Relaxed structures: CaNi4Ge6

Films of CaNi4Ge6 were cut with (001) or (100) faces. Each has the bulk's composition, and bare surfaces. Indices refer to the conventional cell of the ordered crystal (I-42m). The in-plane lattice was held at the bulk's, and all atoms relaxed.

The (100) surface of CaNi4Ge6 (I-42m), 9.4 Å film, relaxed in r2SCAN:
33
Lattice="6.2728 0 0 0 8.7469 0 0 0 21.6604" pbc="T T F"
Ge 2.127 1.702 6.503
Ge 4.146 7.045 6.503
Ni 4.167 0.625 6.763
Ni 2.106 8.122 6.763
Ca 3.136 4.373 7.412
Ge 0 0 7.463
Ge 0 4.373 7.709
Ge 4.297 1.767 8.728
Ge 1.976 6.98 8.728
Ni 2.067 0.727 8.856
Ni 4.206 8.02 8.856
Ge 1.131 2.695 9.575
Ge 5.142 6.051 9.575
Ni 5.175 3.593 9.803
Ni 1.097 5.154 9.803
Ca 0 0 10.83
Ge 3.136 0 10.83
Ge 3.136 4.373 10.83
Ni 1.097 3.593 11.857
Ni 5.175 5.154 11.857
Ge 5.142 2.695 12.085
Ge 1.131 6.051 12.085
Ni 4.206 0.727 12.804
Ni 2.067 8.02 12.804
Ge 1.976 1.767 12.932
Ge 4.297 6.98 12.932
Ge 0 4.373 13.952
Ge 0 0 14.197
Ca 3.136 4.373 14.248
Ni 2.106 0.625 14.897
Ni 4.167 8.122 14.897
Ge 4.146 1.702 15.157
Ge 2.127 7.045 15.157

The (100) surface of CaNi4Ge6 (I-42m), 9.4 Å film, relaxed in PBEsol:
33
Lattice="6.2384 0 0 0 8.7206 0 0 0 21.6604" pbc="T T F"
Ge 2.068 1.707 6.563
Ge 4.17 7.014 6.563
Ni 4.134 0.645 6.784
Ni 2.104 8.075 6.784
Ge 0 0 7.494
Ca 3.119 4.36 7.458
Ge 0 4.36 7.674
Ge 4.275 1.78 8.753
Ge 1.963 6.941 8.753
Ni 2.05 0.705 8.867
Ni 4.188 8.016 8.867
Ge 1.125 2.665 9.59
Ge 5.114 6.055 9.59
Ni 5.158 3.614 9.797
Ni 1.08 5.107 9.797
Ca 0 0 10.83
Ge 3.119 0 10.83
Ge 3.119 4.36 10.83
Ni 1.08 3.614 11.863
Ni 5.158 5.107 11.863
Ge 5.114 2.665 12.071
Ge 1.125 6.055 12.071
Ni 4.188 0.705 12.794
Ni 2.05 8.016 12.794
Ge 1.963 1.78 12.908
Ge 4.275 6.941 12.908
Ge 0 4.36 13.986
Ge 0 0 14.166
Ca 3.119 4.36 14.203
Ni 2.104 0.645 14.877
Ni 4.134 8.075 14.877
Ge 4.17 1.707 15.097
Ge 2.068 7.014 15.097
